Relaxed structures: Hf2NbAl

One point defect at a time was put into Hf2NbAl: Nb-on-Al antisite; Al-on-Hf antisite; Nb-on-Hf antisite. The perfect cell has 32 atoms. Its lattice was held, and the atoms relaxed.

Hf2NbAl (P4/mmm), relaxed in PBEsol:
{"group": "P4/mmm", "cell": {"a": 4.397, "c": 3.886}, "sites": [["Al", "1c", 0.5, 0.5, 0], ["Hf", "2e", 0, 0.5, 0.5], ["Nb", "1a", 0, 0, 0]]}

A neutral Nb-on-Al antisite in Hf2NbAl (P4/mmm), 32-atom cell, relaxed in r2SCAN:
{"group": "I4/mmm", "cell": {"a": 8.837, "c": 15.795}, "sites": [["Al", "2a", 0, 0, 0], ["Al", "4c", 0, 0.5, 0], ["Al", "4d", 0, 0.5, 0.25], ["Al", "4e", 0, 0, 0.2531], ["Hf", "16n", 0, 0.2482, 0.1261], ["Hf", "16n", 0, 0.2533, 0.3747], ["Nb", "2b", 0, 0, 0.5], ["Nb", "8f", 0.25, 0.25, 0.25], ["Nb", "8h", 0.2466, 0.2466, 0]]}

A neutral Nb-on-Al antisite in Hf2NbAl (P4/mmm), 32-atom cell, relaxed in PBEsol:
{"group": "I4/mmm", "cell": {"a": 8.793, "c": 15.544}, "sites": [["Al", "2a", 0, 0, 0], ["Al", "4c", 0, 0.5, 0], ["Al", "4d", 0, 0.5, 0.25], ["Al", "4e", 0, 0, 0.2535], ["Hf", "16n", 0, 0.2477, 0.1264], ["Hf", "16n", 0, 0.2535, 0.3749], ["Nb", "2b", 0, 0, 0.5], ["Nb", "8f", 0.25, 0.25, 0.25], ["Nb", "8h", 0.2464, 0.2464, 0]]}

A neutral Al-on-Hf antisite in Hf2NbAl (P4/mmm), 32-atom cell, relaxed in r2SCAN:
{"group": "Immm", "cell": {"a": 8.837, "b": 8.837, "c": 15.795}, "sites": [["Al", "2b", 0, 0.5, 0.5], ["Al", "8l", 0, 0.247, 0.1217], ["Al", "8l", 0, 0.2515, 0.3727], ["Hf", "2a", 0, 0, 0], ["Hf", "2c", 0, 0, 0.5], ["Hf", "2d", 0, 0.5, 0], ["Hf", "4i", 0, 0, 0.2445], ["Hf", "4j", 0, 0.5, 0.2398], ["Hf", "8k", 0.25, 0.25, 0.25], ["Hf", "8n", 0.2406, 0.2553, 0.5], ["Nb", "8m", 0.2267, 0.5, 0.3758], ["Nb", "8m", 0.2341, 0, 0.3754]]}

A neutral Al-on-Hf antisite in Hf2NbAl (P4/mmm), 32-atom cell, relaxed in PBEsol:
{"group": "Immm", "cell": {"a": 8.793, "b": 8.793, "c": 15.544}, "sites": [["Al", "2b", 0, 0.5, 0.5], ["Al", "8l", 0, 0.2463, 0.1224], ["Al", "8l", 0, 0.2514, 0.3734], ["Hf", "2a", 0, 0, 0], ["Hf", "2c", 0, 0, 0.5], ["Hf", "2d", 0, 0.5, 0], ["Hf", "4i", 0, 0, 0.2462], ["Hf", "4j", 0, 0.5, 0.241], ["Hf", "8k", 0.25, 0.25, 0.25], ["Hf", "8n", 0.2424, 0.2549, 0.5], ["Nb", "8m", 0.2289, 0.5, 0.3756], ["Nb", "8m", 0.2391, 0, 0.3759]]}

A neutral Nb-on-Hf antisite in Hf2NbAl (P4/mmm), 32-atom cell, relaxed in r2SCAN:
{"group": "Immm", "cell": {"a": 8.837, "b": 8.837, "c": 15.795}, "sites": [["Al", "8l", 0, 0.2482, 0.1262], ["Al", "8l", 0, 0.25, 0.3773], ["Hf", "2b", 0, 0.5, 0.5], ["Hf", "2c", 0, 0, 0.5], ["Hf", "2d", 0, 0.5, 0], ["Hf", "4i", 0, 0, 0.2543], ["Hf", "4j", 0, 0.5, 0.2543], ["Hf", "8k", 0.25, 0.25, 0.25], ["Hf", "8n", 0.2429, 0.2485, 0], ["Nb", "2a", 0, 0, 0], ["Nb", "8m", 0.2329, 0, 0.1238], ["Nb", "8m", 0.234, 0.5, 0.1256]]}

A neutral Nb-on-Hf antisite in Hf2NbAl (P4/mmm), 32-atom cell, relaxed in PBEsol:
{"group": "Immm", "cell": {"a": 8.793, "b": 8.793, "c": 15.544}, "sites": [["Al", "8l", 0, 0.2482, 0.1257], ["Al", "8l", 0, 0.2504, 0.3768], ["Hf", "2b", 0, 0.5, 0.5], ["Hf", "2c", 0, 0, 0.5], ["Hf", "2d", 0, 0.5, 0], ["Hf", "4i", 0, 0, 0.253], ["Hf", "4j", 0, 0.5, 0.2524], ["Hf", "8k", 0.25, 0.25, 0.25], ["Hf", "8n", 0.2439, 0.2486, 0], ["Nb", "2a", 0, 0, 0], ["Nb", "8m", 0.2361, 0, 0.1234], ["Nb", "8m", 0.2408, 0.5, 0.1252]]}
